Relaxed structures: Ni5Se8

In Ni5Se8, every Se atom was replaced by S or Te. Each began in the structure of Ni5Se8, and the atoms and the lattice relaxed within its symmetry.

Ni5Te8 (C2/m), held on the lattice of Ni5Se8, relaxed in PBE (VASP):
{"group": "C2/m", "cell": {"a": 10.229, "b": 7.211, "c": 8.043, "beta": 128.76}, "sites": [["Ni", "2a", 0, 0, 0], ["Ni", "4h", 0, 0.2607, 0.5], ["Ni", "4i", 0.2469, 0.5, 0.993], ["Te", "4i", 0.0533, 0.5, 0.3296], ["Te", "4i", 0.0543, 0, 0.3474], ["Te", "8j", 0.2074, 0.2602, 0.1744]]}
